Relaxed structures: MgZn2O3

Biaxial strain was applied to MgZn2O3 in the (001) plane. Positive strain is tensile. The atoms and the rest of the lattice relaxed, so that the only stress is the imposed one.

MgZn2O3 (I4/mmm), relaxed in r2SCAN-L (VASP):
{"group": "I4/mmm", "cell": {"a": 3.016, "c": 12.795}, "sites": [["Mg", "2a", 0, 0, 0], ["O", "2b", 0, 0, 0.5], ["O", "4e", 0, 0, 0.1647], ["Zn", "4e", 0, 0, 0.3331]]}

MgZn2O3 (I4/mmm), relaxed in LAK (VASP):
{"group": "I4/mmm", "cell": {"a": 3.034, "c": 12.865}, "sites": [["Mg", "2a", 0, 0, 0], ["O", "2b", 0, 0, 0.5], ["O", "4e", 0, 0, 0.1643], ["Zn", "4e", 0, 0, 0.3336]]}

MgZn2O3 (I4/mmm), relaxed in WC (SIESTA):
{"group": "I4/mmm", "cell": {"a": 3.017, "c": 12.743}, "sites": [["Mg", "2a", 0, 0, 0], ["O", "2b", 0, 0, 0.5], ["O", "4e", 0, 0, 0.1661], ["Zn", "4e", 0, 0, 0.3322]]}

MgZn2O3 (I4/mmm), +0.75% biaxial strain in the (001) plane, relaxed in r2SCAN (VASP):
{"group": "I4/mmm", "cell": {"a": 3.031, "c": 12.653}, "sites": [["Mg", "2a", 0, 0, 0], ["O", "2b", 0, 0, 0.5], ["O", "4e", 0, 0, 0.1653], ["Zn", "4e", 0, 0, 0.3327]]}

MgZn2O3 (I4/mmm), +0.75% biaxial strain in the (001) plane, relaxed in PBEsol (Quantum ESPRESSO):
{"group": "I4/mmm", "cell": {"a": 3.032, "c": 12.634}, "sites": [["Mg", "2a", 0, 0, 0], ["O", "2b", 0, 0, 0.5], ["O", "4e", 0, 0, 0.1659], ["Zn", "4e", 0, 0, 0.3324]]}

MgZn2O3 (I4/mmm), +0.75% biaxial strain in the (001) plane, relaxed in r2SCAN-L (VASP):
{"group": "I4/mmm", "cell": {"a": 3.039, "c": 12.694}, "sites": [["Mg", "2a", 0, 0, 0], ["O", "2b", 0, 0, 0.5], ["O", "4e", 0, 0, 0.1648], ["Zn", "4e", 0, 0, 0.3328]]}

MgZn2O3 (I4/mmm), +0.75% biaxial strain in the (001) plane, relaxed in LAK (VASP):
{"group": "I4/mmm", "cell": {"a": 3.054, "c": 12.771}, "sites": [["Mg", "2a", 0, 0, 0], ["O", "2b", 0, 0, 0.5], ["O", "4e", 0, 0, 0.1646], ["Zn", "4e", 0, 0, 0.3334]]}

MgZn2O3 (I4/mmm), +0.75% biaxial strain in the (001) plane, relaxed in WC (SIESTA):
{"group": "I4/mmm", "cell": {"a": 3.04, "c": 12.666}, "sites": [["Mg", "2a", 0, 0, 0], ["O", "2b", 0, 0, 0.5], ["O", "4e", 0, 0, 0.1662], ["Zn", "4e", 0, 0, 0.3322]]}

MgZn2O3 (I4/mmm), +1.5% biaxial strain in the (001) plane, relaxed in r2SCAN (VASP):
{"group": "I4/mmm", "cell": {"a": 3.054, "c": 12.566}, "sites": [["Mg", "2a", 0, 0, 0], ["O", "2b", 0, 0, 0.5], ["O", "4e", 0, 0, 0.1655], ["Zn", "4e", 0, 0, 0.3326]]}

MgZn2O3 (I4/mmm), +1.5% biaxial strain in the (001) plane, relaxed in PBEsol (Quantum ESPRESSO):
{"group": "I4/mmm", "cell": {"a": 3.054, "c": 12.547}, "sites": [["Mg", "2a", 0, 0, 0], ["O", "2b", 0, 0, 0.5], ["O", "4e", 0, 0, 0.166], ["Zn", "4e", 0, 0, 0.3323]]}

MgZn2O3 (I4/mmm), +1.5% biaxial strain in the (001) plane, relaxed in r2SCAN-L (VASP):
{"group": "I4/mmm", "cell": {"a": 3.061, "c": 12.598}, "sites": [["Mg", "2a", 0, 0, 0], ["O", "2b", 0, 0, 0.5], ["O", "4e", 0, 0, 0.165], ["Zn", "4e", 0, 0, 0.3325]]}

MgZn2O3 (I4/mmm), +1.5% biaxial strain in the (001) plane, relaxed in LAK (VASP):
{"group": "I4/mmm", "cell": {"a": 3.077, "c": 12.676}, "sites": [["Mg", "2a", 0, 0, 0], ["O", "2b", 0, 0, 0.5], ["O", "4e", 0, 0, 0.1648], ["Zn", "4e", 0, 0, 0.3329]]}

MgZn2O3 (I4/mmm), +1.5% biaxial strain in the (001) plane, relaxed in WC (SIESTA):
{"group": "I4/mmm", "cell": {"a": 3.063, "c": 12.588}, "sites": [["Mg", "2a", 0, 0, 0], ["O", "2b", 0, 0, 0.5], ["O", "4e", 0, 0, 0.1663], ["Zn", "4e", 0, 0, 0.3321]]}

MgZn2O3 (I4/mmm), +2.25% biaxial strain in the (001) plane, relaxed in r2SCAN (VASP):
{"group": "I4/mmm", "cell": {"a": 3.076, "c": 12.482}, "sites": [["Mg", "2a", 0, 0, 0], ["O", "2b", 0, 0, 0.5], ["O", "4e", 0, 0, 0.1656], ["Zn", "4e", 0, 0, 0.3324]]}

MgZn2O3 (I4/mmm), +2.25% biaxial strain in the (001) plane, relaxed in PBEsol (Quantum ESPRESSO):
{"group": "I4/mmm", "cell": {"a": 3.077, "c": 12.463}, "sites": [["Mg", "2a", 0, 0, 0], ["O", "2b", 0, 0, 0.5], ["O", "4e", 0, 0, 0.1661], ["Zn", "4e", 0, 0, 0.3322]]}

MgZn2O3 (I4/mmm), +2.25% biaxial strain in the (001) plane, relaxed in r2SCAN-L (VASP):
{"group": "I4/mmm", "cell": {"a": 3.084, "c": 12.513}, "sites": [["Mg", "2a", 0, 0, 0], ["O", "2b", 0, 0, 0.5], ["O", "4e", 0, 0, 0.1652], ["Zn", "4e", 0, 0, 0.3323]]}

MgZn2O3 (I4/mmm), +2.25% biaxial strain in the (001) plane, relaxed in LAK (VASP):
{"group": "I4/mmm", "cell": {"a": 3.1, "c": 12.581}, "sites": [["Mg", "2a", 0, 0, 0], ["O", "2b", 0, 0, 0.5], ["O", "4e", 0, 0, 0.165], ["Zn", "4e", 0, 0, 0.3326]]}

MgZn2O3 (I4/mmm), +2.25% biaxial strain in the (001) plane, relaxed in WC (SIESTA):
{"group": "I4/mmm", "cell": {"a": 3.085, "c": 12.514}, "sites": [["Mg", "2a", 0, 0, 0], ["O", "2b", 0, 0, 0.5], ["O", "4e", 0, 0, 0.1664], ["Zn", "4e", 0, 0, 0.3319]]}

MgZn2O3 (I4/mmm), +2.25% biaxial strain in the (001) plane, other dimensions held, relaxed in r2SCAN (VASP):
{"group": "I4/mmm", "cell": {"a": 3.076, "c": 12.744}, "sites": [["Mg", "2a", 0, 0, 0], ["O", "2b", 0, 0, 0.5], ["O", "4e", 0, 0, 0.1656], ["Zn", "4e", 0, 0, 0.3325]]}

MgZn2O3 (I4/mmm), +2.25% biaxial strain in the (001) plane, other dimensions held, relaxed in PBEsol (Quantum ESPRESSO):
{"group": "I4/mmm", "cell": {"a": 3.077, "c": 12.728}, "sites": [["Mg", "2a", 0, 0, 0], ["O", "2b", 0, 0, 0.5], ["O", "4e", 0, 0, 0.1662], ["Zn", "4e", 0, 0, 0.3322]]}

MgZn2O3 (I4/mmm), +2.25% biaxial strain in the (001) plane, other dimensions held, relaxed in r2SCAN-L (VASP):
{"group": "I4/mmm", "cell": {"a": 3.084, "c": 12.796}, "sites": [["Mg", "2a", 0, 0, 0], ["O", "2b", 0, 0, 0.5], ["O", "4e", 0, 0, 0.1651], ["Zn", "4e", 0, 0, 0.3325]]}

MgZn2O3 (I4/mmm), +2.25% biaxial strain in the (001) plane, other dimensions held, relaxed in LAK (VASP):
{"group": "I4/mmm", "cell": {"a": 3.1, "c": 12.875}, "sites": [["Mg", "2a", 0, 0, 0], ["O", "2b", 0, 0, 0.5], ["O", "4e", 0, 0, 0.165], ["Zn", "4e", 0, 0, 0.3329]]}

MgZn2O3 (I4/mmm), +2.25% biaxial strain in the (001) plane, other dimensions held, relaxed in WC (SIESTA):
{"group": "I4/mmm", "cell": {"a": 3.085, "c": 12.742}, "sites": [["Mg", "2a", 0, 0, 0], ["O", "2b", 0, 0, 0.5], ["O", "4e", 0, 0, 0.1665], ["Zn", "4e", 0, 0, 0.3322]]}
